Trigonal PbSnZn2S4 from first principles

This crystal was modelled from PbSnZn2Te4 (R3m; itself made from PbTe by substitution) by replacing Te by S.

The geometry is from PBEsol (VASP, 450 eV cutoff) under symmetry constraints. Values from the machine-learned potential SevenNet-l3i5 follow a separate relaxation.

Computing times, on virtual CPUs of a shared Intel Xeon server
Method | k-points | One run
PBEsol (VASP) | 11×11×11 | 3.1 min on 2 CPUs
mBEEF (VASP) | 11×11×11 | 6.8 min on 6 CPUs
HSE06 (VASP) | 10×10×10 | 3.7 h on 16 CPUs
SevenNet-l3i5 | n/a | under 1 s on 1 CPU
One run is the wall time to compute the 8-atom cell from scratch, at fixed geometry with those k-points, plus any analysis of its bands, orbitals and charges, which differs between methods. HSE06 (VASP) takes its exact exchange from every second k-point along each axis.

A machine-learned potential finds that this structure, once disturbed, distorts and gains at least 122 meV per atom. The formation energy's elemental references include the S8 molecule. The density of states is a broadened average over interpolated bands, and can be 20% or more from the value at the Fermi level itself. A review of the runs doubts the volume per atom and formation energy from SevenNet-l3i5, as this method may have relaxed the cell to another structure than the given one.

data_PbSnZn2S4
_symmetry_space_group_name_H-M 'R3m'
_symmetry_Int_Tables_number 160
_cell_length_a 3.798
_cell_length_b 3.798
_cell_length_c 38.26
_cell_angle_alpha 90
_cell_angle_beta 90
_cell_angle_gamma 120
loop_
_atom_site_label
_atom_site_fract_x
_atom_site_fract_y
_atom_site_fract_z
Zn1 0 0 0.6197
Zn2 0 0 0.8805
Sn1 0 0 0.368
S1 0 0 0.9886
S2 0 0 0.2513
S3 0 0 0.514
S4 0 0 0.7477
Pb1 0 0 0.1302

At 0 K, SevenNet-l3i5 finds a vibration that is very soft or unstable.

Method | Formation energy (eV/atom) | Volume per atom (Å³) | Density of states at E_F (states/eV per atom)
PBEsol | −0.471 | 19.91 | 0.08
SevenNet-l3i5 | −0.481 | 25.03 | n/a

It has no band gap in PBEsol. It has none in HSE06 either. r2SCAN in the program VASP has no result, as its relaxation didn't settle in 14 steps.